Computed properties of InBNAs (Cm)

This crystal was modelled from InGaNSb (Cm; itself made from InSb by substitution) by replacing Ga by B, then replacing Sb by As.

The geometry is from PBE+D3(BJ) (VASP, 520 eV cutoff) under symmetry constraints.

Computing times, on virtual CPUs of a shared server
Method | k-points | One run
PBE+D3(BJ) (VASP) | 11×11×7 | 2.2 min on 1 CPU
One run is the wall time to compute the 4-atom cell from scratch, at fixed geometry with those k-points, plus any analysis of its bands, orbitals and charges, which differs between methods.

A machine-learned potential finds that this structure, once disturbed, distorts and gains at least 286 meV per atom. The density of states is a broadened average over interpolated bands, and can be 20% or more from the value at the Fermi level itself. The Fermi velocity is from interpolated bands, which at times puts it 10 to 20% too low.

data_InBNAs
_symmetry_space_group_name_H-M 'Cm'
_symmetry_Int_Tables_number 8
_cell_length_a 4.287
_cell_length_b 6.104
_cell_length_c 5.545
_cell_angle_alpha 90
_cell_angle_beta 109.71
_cell_angle_gamma 90
loop_
_atom_site_label
_atom_site_fract_x
_atom_site_fract_y
_atom_site_fract_z
N1 0.0939 0 0.5759
B1 0.4153 0 0.5994
In1 0.597 0 0.2336
As1 0.8938 0 0.8411

Method | Formation energy (eV/atom) | Volume per atom (Å³) | Density of states at E_F (states/eV per atom) | Mean Fermi velocity (10⁵ m/s)
PBE+D3(BJ) | 0.395 | 17.07 | 0.39 | 4.9

It has no band gap in PBE+D3(BJ).

In PBE+D3(BJ) it is unstable against its elements.